Relaxed structures from a DFT study of interstitial Ar in ZnO (P63mc)

They can include metastable forms and reference structures, such as a clean host or a free molecule. Learned potentials proposed many of the starting structures, and made any amorphous part.

A periodic cell (ArO36Zn36), relaxed in r2SCAN:
73
Lattice="9.7064 0 0 4.8532 8.406 0 0 0 10.4233" pbc="T T T"
Zn 3.266 1.883 0.024
Zn 4.793 4.732 0.027
Zn 11.454 4.741 0.034
Zn 6.537 1.916 0.054
Zn 9.7 1.921 0.053
O 12.963 6.175 1.253
O 3.26 1.711 1.992
O 6.517 1.99 2.041
O 9.695 1.985 2.041
O 4.908 4.391 1.977
O 11.311 4.385 1.984
O 8.11 4.786 1.966
O 6.388 7.449 1.975
O 9.83 7.439 1.977
Ar 12.948 8.279 2.428
Zn 4.857 6.276 2.457
Zn 11.363 6.27 2.458
Zn 1.555 0.94 2.597
Zn 4.957 0.931 2.598
Zn 3.259 3.588 2.591
Zn 6.544 3.869 2.647
Zn 8.105 6.665 2.559
Zn 9.671 3.864 2.651
Zn 8.105 1.994 3.202
O 4.838 6.538 4.462
O 11.396 6.535 4.462
O 8.115 6.564 4.537
O 1.615 0.955 4.579
O 4.915 0.952 4.579
O 3.269 3.69 4.571
O 6.554 3.745 4.622
O 9.687 3.747 4.626
O 8.118 1.097 4.908
Zn 4.867 4.676 5.143
Zn 11.377 4.673 5.142
Zn 6.467 7.472 5.132
Zn 9.769 7.469 5.128
Zn 3.267 1.825 5.217
Zn 12.971 7.519 5.194
Zn 8.122 4.747 5.298
Zn 6.386 1.928 5.415
Zn 9.852 1.93 5.415
O 4.879 4.648 7.106
O 11.343 4.648 7.105
O 6.502 7.506 7.105
O 9.706 7.508 7.1
O 3.256 1.838 7.189
O 12.957 7.485 7.157
O 6.466 1.899 7.342
O 9.755 1.901 7.344
O 8.11 4.701 7.251
Zn 4.899 6.524 7.687
Zn 11.301 6.524 7.684
Zn 8.109 0.942 7.848
Zn 3.256 3.726 7.769
Zn 8.105 6.594 7.814
Zn 1.657 0.915 7.893
Zn 4.853 0.915 7.891
Zn 6.47 3.789 7.901
Zn 9.749 3.793 7.903
O 4.991 6.52 9.615
O 11.242 6.524 9.61
O 3.265 3.704 9.726
O 8.117 0.887 9.843
O 8.116 6.603 9.787
O 1.619 0.966 9.859
O 4.908 0.963 9.857
O 6.49 3.781 9.853
O 9.752 3.786 9.856
Zn 12.97 7.357 10.152
Zn 8.121 4.729 10.395
Zn 6.476 7.489 10.41
Zn 9.76 7.487 10.412

A periodic cell (ArO36Zn36, charge +2), relaxed in r2SCAN:
73
Lattice="9.7064 0 0 4.8532 8.406 0 0 0 10.4233" pbc="T T T"
O 12.857 6.576 1.602
O 10.159 2.191 1.804
O 4.833 4.54 1.886
O 11.339 4.615 1.925
O 3.343 1.826 1.956
O 6.484 1.997 1.983
O 8.161 4.748 1.963
O 6.431 7.444 1.97
O 9.737 7.485 1.98
Ar 8.711 0.303 2.326
Zn 6.491 3.942 2.443
Zn 1.738 0.933 2.566
Zn 4.939 0.943 2.597
Zn 3.231 3.673 2.555
Zn 9.73 3.817 2.625
Zn 4.869 6.353 2.561
Zn 11.264 6.471 2.611
Zn 8.093 6.616 2.598
Zn 7.569 2.012 3.511
O 1.611 0.919 4.54
O 6.55 3.612 4.524
O 3.247 3.703 4.532
O 4.84 6.497 4.524
O 4.885 0.937 4.586
O 9.685 3.709 4.577
O 8.087 6.524 4.564
O 11.332 6.542 4.558
O 8.036 1.027 5.019
Zn 4.877 4.615 5.147
Zn 3.227 1.84 5.193
Zn 8.091 4.687 5.241
Zn 11.352 4.657 5.158
Zn 6.458 7.454 5.168
Zn 9.697 7.463 5.196
Zn 12.952 7.456 5.216
Zn 9.814 1.873 5.336
Zn 6.243 1.853 5.611
O 4.897 4.617 7.116
O 11.346 4.635 7.114
O 6.484 7.459 7.134
O 3.274 1.836 7.164
O 8.088 4.671 7.193
O 12.957 7.431 7.189
O 9.695 7.482 7.158
O 9.763 1.856 7.282
O 6.47 1.864 7.477
Zn 4.889 6.492 7.734
Zn 11.301 6.504 7.709
Zn 1.678 0.892 7.826
Zn 8.15 0.884 7.832
Zn 3.257 3.714 7.76
Zn 9.726 3.751 7.78
Zn 8.093 6.546 7.806
Zn 4.816 0.881 7.928
Zn 6.494 3.783 7.91
O 3.238 3.719 9.732
O 9.718 3.755 9.737
O 4.923 6.496 9.697
O 11.256 6.497 9.662
O 1.691 0.906 9.784
O 8.189 0.855 9.841
O 8.107 6.558 9.78
O 4.92 0.931 9.877
O 6.524 3.736 9.868
Zn 12.928 7.332 10.233
Zn 9.79 1.895 10.345
Zn 4.843 4.655 10.348
Zn 6.582 1.844 10.42
Zn 3.28 1.875 10.418
Zn 8.148 4.703 10.392
Zn 11.343 4.667 10.368
Zn 6.476 7.455 10.408
Zn 9.732 7.458 10.421

A periodic cell (ArO36Zn36, charge +1, atomic moments summing to 0.9 μB), relaxed in r2SCAN:
73
Lattice="9.7064 0 0 4.8532 8.406 0 0 0 10.4233" pbc="T T T"
Zn 3.28 1.877 0.001
O 12.856 6.585 1.608
O 10.157 2.188 1.805
O 4.812 4.537 1.886
O 11.321 4.62 1.942
O 3.343 1.821 1.964
O 6.492 1.992 1.985
O 8.139 4.746 1.967
O 6.434 7.437 1.973
O 9.738 7.492 1.983
Ar 8.71 0.291 2.312
Zn 6.47 3.938 2.437
Zn 1.73 0.928 2.561
Zn 4.939 0.947 2.595
Zn 3.202 3.67 2.559
Zn 9.71 3.811 2.624
Zn 4.877 6.348 2.557
Zn 11.256 6.469 2.618
Zn 8.097 6.615 2.592
Zn 7.592 2.024 3.501
O 1.613 0.916 4.54
O 6.551 3.612 4.522
O 3.247 3.702 4.538
O 4.842 6.496 4.524
O 4.887 0.938 4.585
O 9.679 3.706 4.584
O 8.091 6.525 4.561
O 11.332 6.546 4.566
O 8.041 1.024 5.007
Zn 4.876 4.616 5.147
Zn 3.228 1.839 5.193
Zn 8.09 4.691 5.245
Zn 11.349 4.657 5.154
Zn 6.462 7.453 5.166
Zn 9.699 7.466 5.202
Zn 12.956 7.455 5.218
Zn 9.82 1.873 5.34
Zn 6.249 1.855 5.599
O 4.896 4.614 7.111
O 11.346 4.637 7.107
O 6.49 7.457 7.127
O 3.277 1.837 7.16
O 8.088 4.673 7.192
O 12.958 7.431 7.185
O 9.697 7.484 7.159
O 9.767 1.857 7.279
O 6.471 1.864 7.463
Zn 4.891 6.491 7.732
Zn 11.301 6.502 7.72
Zn 1.679 0.888 7.828
Zn 8.15 0.884 7.835
Zn 3.251 3.714 7.763
Zn 9.726 3.753 7.786
Zn 8.093 6.545 7.816
Zn 4.815 0.881 7.933
Zn 6.492 3.78 7.91
O 3.237 3.72 9.732
O 9.722 3.762 9.736
O 4.928 6.493 9.691
O 11.26 6.496 9.669
O 1.698 0.903 9.781
O 8.187 0.855 9.834
O 8.112 6.561 9.785
O 4.923 0.938 9.878
O 6.527 3.737 9.864
Zn 12.935 7.335 10.222
Zn 9.794 1.898 10.337
Zn 4.844 4.653 10.346
Zn 6.589 1.844 10.418
Zn 8.153 4.704 10.394
Zn 11.347 4.669 10.391
Zn 6.478 7.457 10.408
Zn 9.739 7.462 10.422

A periodic cell (ArO36Zn36, charge +1, atomic moments summing to 0.9 μB), relaxed in r2SCAN:
73
Lattice="9.7064 0 0 4.8532 8.406 0 0 0 10.4233" pbc="T T T"
Zn 3.123 1.97 0.317
Zn 6.636 1.968 0.323
Zn 9.735 7.341 0.311
O 4.874 0.948 0.667
O 9.726 1.9 1.889
O 4.868 4.715 1.901
O 8.118 4.686 1.892
O 11.327 4.682 1.891
O 6.477 7.486 1.902
O 12.979 7.479 1.902
O 3.151 1.956 2.308
O 6.602 1.953 2.312
O 9.733 7.371 2.309
Zn 1.524 0.89 2.613
Zn 8.226 0.882 2.614
Zn 4.877 0.957 2.591
Zn 9.718 3.751 2.568
Zn 3.25 3.893 2.609
Zn 6.484 3.893 2.611
Zn 7.995 6.495 2.612
Zn 11.46 6.486 2.61
Zn 4.874 6.561 2.6
O 1.551 0.901 4.565
O 8.213 0.902 4.565
O 4.88 0.966 4.551
O 9.735 3.764 4.562
O 3.272 3.882 4.562
O 6.492 3.881 4.563
O 8.017 6.518 4.564
O 11.454 6.515 4.563
O 4.881 6.566 4.568
Zn 3.092 2 4.89
Zn 6.67 1.998 4.897
Zn 9.736 7.306 4.891
Zn 9.737 1.915 5.271
Zn 4.884 4.732 5.273
Zn 8.132 4.692 5.264
Zn 11.342 4.69 5.266
Zn 6.473 7.486 5.268
Zn 12.999 7.486 5.267
Zn 4.869 0.962 6.557
O 3.176 1.936 6.894
O 6.568 1.933 6.897
O 9.729 7.414 6.9
O 9.73 1.885 7.231
O 4.877 4.673 7.236
O 8.104 4.698 7.226
O 11.352 4.696 7.227
O 6.505 7.499 7.234
O 12.948 7.502 7.231
Zn 1.694 0.986 7.778
Zn 8.056 0.99 7.779
Zn 3.254 3.691 7.781
Zn 6.498 3.69 7.781
Zn 9.725 3.76 7.81
Zn 4.87 6.559 7.809
Zn 8.168 6.592 7.78
Zn 11.286 6.591 7.78
Ar 4.879 0.985 8.831
O 1.717 0.991 9.781
O 8.042 0.993 9.782
O 3.267 3.679 9.784
O 6.494 3.675 9.785
O 9.734 3.757 9.773
O 4.881 6.561 9.777
O 8.182 6.603 9.783
O 11.286 6.603 9.783
Zn 9.735 1.88 10.332
Zn 4.882 4.682 10.341
Zn 8.11 4.696 10.334
Zn 11.359 4.696 10.332
Zn 6.509 7.501 10.344
Zn 12.962 7.502 10.344

A periodic cell (ArO36Zn36, charge +1, atomic moments summing to 0.9 μB), relaxed in r2SCAN:
73
Lattice="9.7064 0 0 4.8532 8.406 0 0 0 10.4233" pbc="T T T"
Zn 4.844 4.56 0.001
Zn 8.077 4.553 0.002
Zn 9.818 7.55 -0.001
O 9.595 1.919 1.95
O 6.445 7.492 1.95
O 9.786 7.547 1.946
O 12.814 7.546 1.943
O 3.301 1.918 1.95
O 6.446 1.893 1.956
O 4.839 4.572 1.952
O 8.061 4.563 1.952
O 11.305 4.685 1.96
Zn 1.594 1.136 2.326
Zn 4.657 6.461 2.276
Zn 8.231 6.456 2.262
Zn 4.86 0.96 2.645
Zn 8.032 0.96 2.641
Zn 3.2 3.751 2.64
Zn 9.7 3.751 2.641
Zn 6.446 3.724 2.67
Zn 11.298 6.533 2.665
Zn 6.453 7.479 3.985
O 4.739 6.505 4.273
O 8.186 6.497 4.258
O 1.61 0.983 4.355
O 4.836 0.94 4.613
O 8.084 0.945 4.607
O 3.225 3.726 4.604
O 9.705 3.724 4.604
O 6.462 3.785 4.639
O 11.315 6.552 4.626
Zn 3.178 1.837 5.183
Zn 9.748 1.833 5.184
Zn 6.462 1.892 5.199
Zn 4.816 4.738 5.174
Zn 8.116 4.734 5.172
Zn 11.319 4.674 5.203
Zn 9.644 7.453 5.171
Zn 12.982 7.463 5.176
Ar 6.487 7.037 6.223
O 3.173 1.838 7.173
O 9.737 1.831 7.174
O 6.45 1.885 7.17
O 8.089 4.748 7.192
O 11.307 4.666 7.167
O 4.829 4.754 7.189
O 9.623 7.446 7.176
O 12.99 7.454 7.175
Zn 4.831 0.931 7.748
Zn 8.067 0.937 7.749
Zn 3.225 3.734 7.749
Zn 9.685 3.725 7.747
Zn 6.456 3.765 7.742
Zn 11.308 6.546 7.715
Zn 1.602 1.072 8.041
Zn 4.684 6.484 8.132
Zn 8.239 6.467 8.157
O 6.458 7.535 8.451
O 4.852 0.956 9.725
O 8.051 0.961 9.726
O 6.459 3.734 9.722
O 3.209 3.755 9.726
O 9.708 3.756 9.726
O 11.308 6.531 9.695
O 1.595 1.075 10.067
O 4.731 6.496 10.11
O 8.173 6.496 10.13
Zn 3.32 1.936 10.417
Zn 6.451 1.888 10.412
Zn 9.584 1.94 10.416
Zn 11.315 4.689 10.397
Zn 6.448 7.505 10.394
Zn 12.807 7.551 10.416

A periodic cell (ArO36Zn36), relaxed in r2SCAN:
73
Lattice="9.7064 0 0 4.8532 8.406 0 0 0 10.4233" pbc="T T T"
Ar 10.065 7.67 0.925
O 4.855 4.669 1.939
O 3.297 1.821 1.956
O 6.395 1.84 1.958
O 9.702 1.864 1.955
O 8.094 4.745 1.964
O 11.314 4.749 1.958
O 6.541 7.437 1.965
O 12.878 7.417 1.96
Zn 1.628 0.921 2.532
Zn 8.059 0.915 2.501
Zn 3.224 3.729 2.492
Zn 6.479 3.735 2.522
Zn 9.702 3.748 2.531
Zn 4.858 6.544 2.52
Zn 4.836 1.026 2.926
Zn 8.026 6.5 2.883
Zn 11.395 6.477 2.937
O 9.685 7.46 3.219
O 1.585 0.945 4.511
O 8.111 0.948 4.483
O 3.249 3.746 4.468
O 6.456 3.747 4.494
O 9.697 3.707 4.509
O 4.854 6.52 4.492
O 4.851 1.108 4.914
O 7.925 6.447 4.892
O 11.472 6.452 4.927
Zn 3.115 1.942 5.188
Zn 6.59 1.937 5.188
Zn 9.698 1.867 5.205
Zn 11.326 4.528 5.189
Zn 8.083 4.554 5.209
Zn 4.851 4.669 5.164
Zn 6.365 7.529 5.209
Zn 9.682 7.462 5.16
Zn 13.063 7.543 5.189
O 3.113 1.926 7.144
O 6.58 1.922 7.146
O 11.311 4.536 7.146
O 13.046 7.545 7.147
O 9.693 1.865 7.172
O 8.093 4.568 7.174
O 4.847 4.67 7.161
O 6.383 7.532 7.174
O 9.696 7.469 7.153
Zn 4.843 1.123 7.41
Zn 11.484 6.438 7.4
Zn 7.934 6.452 7.515
Zn 6.453 3.738 7.847
Zn 4.847 6.526 7.849
Zn 8.099 0.943 7.866
Zn 1.585 0.95 7.855
Zn 3.24 3.739 7.858
Zn 9.699 3.705 7.859
Zn 9.743 7.49 9.125
O 4.855 1.091 9.42
O 11.463 6.459 9.414
O 8.069 6.526 9.547
O 1.636 0.938 9.824
O 8.07 0.923 9.839
O 3.245 3.742 9.822
O 6.504 3.759 9.811
O 9.717 3.752 9.827
O 4.892 6.556 9.813
Zn 3.312 1.838 10.378
Zn 6.408 1.869 10.37
Zn 9.71 1.871 10.412
Zn 4.875 4.682 10.403
Zn 8.114 4.76 10.4
Zn 11.337 4.752 10.38
Zn 12.911 7.417 10.369
Zn 6.563 7.454 10.4

A periodic cell (ArO36Zn36), relaxed in r2SCAN:
73
Lattice="9.7064 0 0 4.8532 8.406 0 0 0 10.4233" pbc="T T T"
Zn 9.695 1.739 -0.001
Zn 4.962 4.736 0
Zn 6.458 7.474 0.012
Zn 9.602 7.523 0.021
Zn 13.019 7.526 0.024
O 3.207 1.734 1.959
O 9.688 1.734 1.961
O 6.449 1.867 1.977
O 4.943 4.733 1.956
O 7.954 4.729 1.954
O 11.303 4.659 1.986
O 6.452 7.475 1.984
O 9.599 7.493 1.991
O 13.008 7.492 1.993
Zn 3.376 3.641 2.236
Zn 9.525 3.643 2.246
Zn 11.303 6.681 2.344
Zn 1.593 0.91 2.684
Zn 4.843 0.927 2.65
Zn 8.05 0.925 2.651
Zn 6.446 3.718 2.685
Zn 4.863 6.54 2.671
Zn 8.036 6.536 2.672
Zn 11.318 4.622 3.987
O 3.371 3.648 4.243
O 9.551 3.655 4.244
O 11.31 6.529 4.391
O 4.854 0.877 4.614
O 8.062 0.876 4.616
O 6.464 3.718 4.646
O 4.838 6.512 4.64
O 8.077 6.517 4.638
O 1.6 0.96 4.656
Zn 6.46 1.841 5.213
Zn 3.275 1.895 5.184
Zn 9.637 1.901 5.183
Zn 4.786 4.615 5.192
Zn 8.14 4.622 5.196
Zn 9.75 7.395 5.21
Zn 12.874 7.395 5.209
Zn 6.458 7.474 5.221
Ar 11.313 3.956 6.171
O 6.45 1.845 7.175
O 3.245 1.909 7.208
O 9.657 1.914 7.209
O 4.763 4.625 7.192
O 8.135 4.622 7.194
O 9.742 7.412 7.192
O 12.861 7.415 7.191
O 6.448 7.464 7.188
Zn 6.446 3.724 7.737
Zn 1.595 0.948 7.751
Zn 4.834 0.898 7.768
Zn 8.063 0.9 7.769
Zn 4.818 6.52 7.762
Zn 8.074 6.518 7.761
Zn 11.301 6.576 8.074
Zn 3.314 3.688 8.167
Zn 9.589 3.692 8.169
O 11.308 4.681 8.421
O 1.604 0.905 9.731
O 4.857 0.933 9.74
O 8.057 0.936 9.741
O 6.457 3.713 9.711
O 4.858 6.558 9.74
O 8.053 6.556 9.74
O 11.311 6.708 10.095
O 3.361 3.659 10.153
O 9.553 3.658 10.152
Zn 3.224 1.736 10.42
Zn 6.456 1.869 10.405
Zn 7.956 4.735 10.422
Zn 11.31 4.699 10.386

A periodic cell (ArO36Zn36), relaxed in r2SCAN:
73
Lattice="9.7064 0 0 4.8532 8.406 0 0 0 10.4233" pbc="T T T"
Zn 3.19 1.937 0.333
Zn 6.572 1.938 0.338
Zn 9.734 7.418 0.331
O 4.88 0.961 0.662
O 9.728 1.905 1.886
O 4.871 4.723 1.903
O 8.12 4.684 1.888
O 11.328 4.683 1.887
O 6.467 7.481 1.904
O 12.987 7.48 1.906
O 3.101 1.979 2.329
O 6.653 1.981 2.333
O 9.728 7.314 2.329
Zn 1.52 0.892 2.607
Zn 8.229 0.89 2.609
Zn 4.876 0.956 2.591
Zn 9.723 3.756 2.561
Zn 3.25 3.891 2.601
Zn 6.489 3.891 2.605
Zn 7.994 6.491 2.604
Zn 11.459 6.486 2.604
Zn 4.872 6.561 2.61
O 1.543 0.891 4.569
O 8.222 0.894 4.571
O 4.884 0.962 4.572
O 9.734 3.763 4.564
O 3.274 3.889 4.563
O 6.491 3.889 4.567
O 8.003 6.511 4.566
O 11.463 6.509 4.567
O 4.88 6.563 4.579
Zn 3.098 1.994 4.848
Zn 6.665 1.993 4.861
Zn 9.734 7.304 4.851
Zn 9.739 1.912 5.274
Zn 4.883 4.727 5.278
Zn 8.13 4.691 5.267
Zn 11.344 4.689 5.268
Zn 6.473 7.484 5.275
Zn 12.996 7.486 5.273
Zn 4.869 0.954 6.534
O 3.155 1.948 6.864
O 6.59 1.944 6.873
O 9.728 7.381 6.87
O 9.731 1.882 7.236
O 4.875 4.675 7.245
O 8.102 4.698 7.23
O 11.353 4.695 7.23
O 6.506 7.5 7.243
O 12.947 7.502 7.241
Zn 1.706 0.995 7.786
Zn 8.046 0.996 7.787
Zn 3.252 3.678 7.788
Zn 6.497 3.679 7.787
Zn 9.725 3.759 7.81
Zn 4.87 6.56 7.821
Zn 8.18 6.595 7.789
Zn 11.274 6.593 7.79
Ar 4.877 0.963 8.756
O 1.722 1.001 9.785
O 8.038 1.003 9.786
O 3.265 3.677 9.787
O 6.496 3.675 9.787
O 9.734 3.76 9.77
O 4.88 6.567 9.786
O 8.188 6.607 9.789
O 11.278 6.608 9.789
Zn 9.736 1.882 10.336
Zn 4.882 4.678 10.345
Zn 8.11 4.699 10.339
Zn 11.36 4.7 10.337
Zn 6.518 7.511 10.348
Zn 12.95 7.513 10.349

A periodic cell (ArO36Zn36, charge +1, atomic moments summing to 0.9 μB), relaxed in r2SCAN:
73
Lattice="9.7064 0 0 4.8532 8.406 0 0 0 10.4233" pbc="T T T"
Ar 9.94 7.615 0.991
O 9.699 1.862 1.948
O 4.857 4.671 1.941
O 3.288 1.825 1.95
O 6.399 1.835 1.96
O 8.1 4.741 1.957
O 11.312 4.737 1.951
O 6.538 7.446 1.957
O 12.875 7.425 1.961
Zn 1.618 0.93 2.528
Zn 8.067 0.921 2.507
Zn 3.228 3.732 2.49
Zn 6.482 3.736 2.514
Zn 9.703 3.736 2.527
Zn 4.859 6.546 2.511
Zn 4.833 1.105 2.91
Zn 11.461 6.434 2.912
Zn 7.972 6.471 2.856
O 9.684 7.458 3.236
O 1.6 0.946 4.507
O 8.108 0.945 4.488
O 3.255 3.748 4.475
O 9.706 3.715 4.506
O 6.465 3.752 4.493
O 4.864 6.524 4.491
O 4.854 1.061 4.893
O 7.986 6.479 4.869
O 11.433 6.475 4.897
Zn 3.12 1.944 5.198
Zn 6.594 1.939 5.197
Zn 9.704 1.867 5.199
Zn 11.331 4.531 5.198
Zn 8.094 4.553 5.206
Zn 4.859 4.674 5.172
Zn 6.373 7.536 5.205
Zn 9.697 7.466 5.169
Zn 13.066 7.543 5.196
O 3.128 1.921 7.147
O 6.572 1.92 7.147
O 11.315 4.55 7.146
O 9.702 7.472 7.137
O 13.036 7.535 7.146
O 9.697 1.863 7.162
O 8.094 4.574 7.158
O 4.85 4.671 7.161
O 6.389 7.526 7.158
Zn 4.849 1.132 7.46
Zn 7.929 6.447 7.533
Zn 11.491 6.437 7.459
Zn 1.585 0.947 7.846
Zn 6.456 3.741 7.846
Zn 9.7 3.701 7.847
Zn 4.85 6.526 7.848
Zn 8.103 0.943 7.858
Zn 3.244 3.742 7.855
Zn 9.735 7.491 9.147
O 4.861 1.054 9.466
O 8.065 6.525 9.543
O 11.429 6.487 9.466
O 1.638 0.936 9.813
O 8.074 0.926 9.829
O 3.246 3.744 9.818
O 6.5 3.752 9.808
O 9.716 3.754 9.813
O 4.881 6.556 9.811
Zn 3.299 1.846 10.371
Zn 6.422 1.867 10.375
Zn 9.714 1.873 10.402
Zn 4.876 4.683 10.401
Zn 8.111 4.747 10.387
Zn 11.334 4.74 10.372
Zn 12.913 7.432 10.375
Zn 6.548 7.456 10.386

A periodic cell (ArO70Zn70), relaxed in r2SCAN:
141
Lattice="9.7064 5.604 -5.2116 3.2355 11.208 5.2116 11.3242 -2.802 5.2116" pbc="T T T"
O 8.091 4.568 -3.353
O 11.32 4.587 -3.329
O 9.725 7.483 -3.293
Zn 11.521 6.45 -2.911
Zn 6.468 3.708 -2.63
Zn 9.702 3.72 -2.622
Zn 9.705 7.471 -1.29
O 7.997 6.483 -0.966
O 11.418 6.509 -0.93
O 9.73 9.439 -0.936
O 6.489 3.741 -0.654
O 16.141 3.738 -0.689
O 1.645 0.923 -0.638
O 19.407 3.729 -0.565
O 9.714 3.805 -0.643
O 12.908 3.753 -0.577
O 14.533 6.56 -0.614
O 12.919 9.325 -0.634
O 11.331 12.108 -0.614
Zn 3.287 1.914 -0.124
Zn 17.734 4.704 -0.117
Zn 6.481 1.872 -0.029
Zn 9.72 1.948 -0.007
Zn 12.945 1.875 -0.007
Zn 4.88 4.684 -0.017
Zn 8.08 4.742 -0.04
Zn 14.553 4.681 -0.024
Zn 11.318 4.774 -0.011
Zn 6.531 7.426 -0.038
Zn 12.878 7.452 -0.002
Zn 16.142 7.479 0.022
Zn 8.177 10.217 -0.012
Zn 11.276 10.227 -0.003
Zn 14.543 10.262 -0.006
Zn 12.932 13.04 0.021
Ar 9.677 7.469 0.953
O 3.33 1.932 1.855
O 6.487 1.906 1.947
O 16.215 1.89 1.92
O 1.722 4.719 1.856
O 17.709 4.722 1.86
O 19.338 7.511 1.881
O 9.726 1.943 1.979
O 12.947 1.892 1.974
O 4.876 4.683 1.959
O 14.545 4.69 1.958
O 8.091 4.77 1.956
O 11.311 4.79 1.975
O 6.562 7.422 1.959
O 12.864 7.444 1.992
O 16.149 7.477 1.993
O 8.19 10.201 1.976
O 11.262 10.219 1.991
O 14.522 10.253 1.982
O 12.932 13.049 1.992
O 9.716 13.053 1.958
O 4.791 -0.885 2.061
O 17.772 10.228 2.078
O 16.126 13.079 2.077
Zn 19.242 3.636 2.262
Zn 21.052 6.754 2.298
Zn 14.595 0.954 2.512
Zn 12.911 3.777 2.55
Zn 8.108 12.093 2.549
Zn 4.888 0.991 2.63
Zn 8.102 1.006 2.587
Zn 11.327 0.966 2.578
Zn 16.152 3.747 2.582
Zn 3.262 3.75 2.603
Zn 6.501 3.772 2.591
Zn 9.705 3.826 2.583
Zn 4.902 6.545 2.592
Zn 14.525 6.548 2.602
Zn 17.779 6.541 2.59
Zn 6.551 9.293 2.583
Zn 12.905 9.317 2.622
Zn 11.316 12.106 2.601
Zn 17.778 12.132 2.585
Zn 16.129 9.327 2.654
Zn 19.398 9.324 2.669
Zn 14.525 12.107 2.654
Zn 16.156 14.938 2.67
Zn 8.031 6.5 2.948
Zn 11.396 6.517 2.962
Zn 9.728 9.41 2.966
O 9.714 7.473 3.3
O 14.611 0.962 4.488
O 12.96 3.747 4.527
O 8.11 12.149 4.527
O 21.013 12.107 4.522
O 8.053 0.976 4.551
O 11.331 0.954 4.576
O 6.446 3.716 4.568
O 16.193 3.747 4.559
O 9.702 3.769 4.565
O 4.826 6.524 4.569
O 17.861 6.508 4.569
O 14.622 6.551 4.581
O 3.256 9.286 4.551
O 6.5 9.316 4.565
O 12.958 9.348 4.607
O 16.174 9.326 4.628
O 19.411 9.302 4.634
O 14.547 12.145 4.628
O 17.786 12.137 4.587
O 11.367 12.186 4.58
O 7.919 6.436 4.904
O 11.51 6.45 4.929
O 9.725 9.539 4.931
Zn 11.348 -0.929 5.125
Zn 9.676 1.891 5.123
Zn 13.008 1.885 5.091
Zn 4.861 10.23 5.125
Zn 22.647 13.001 5.093
Zn 19.425 13.083 5.143
Zn 14.569 4.674 5.183
Zn 16.255 7.442 5.204
Zn 14.572 10.281 5.24
Zn 17.804 10.272 5.203
Zn 21.038 10.261 5.188
Zn 8.061 4.567 5.319
Zn 11.346 4.568 5.302
Zn 6.372 7.496 5.318
Zn 9.705 7.465 5.255
Zn 13.065 7.511 5.315
Zn 8.013 10.341 5.303
Zn 11.42 10.359 5.316
O 14.604 4.664 7.16
O 9.701 7.469 7.227
O 16.254 7.451 7.191
O 14.582 10.287 7.226
O 17.819 10.267 7.185
O 11.337 4.591 7.272
O 13.008 7.492 7.29
O 11.376 10.319 7.291
Zn 11.342 6.513 7.735
Zn 9.694 9.367 7.735
Zn 13.01 3.738 7.842
Zn 14.631 6.513 7.797
Zn 16.207 9.325 7.788
Zn 12.971 9.355 7.874
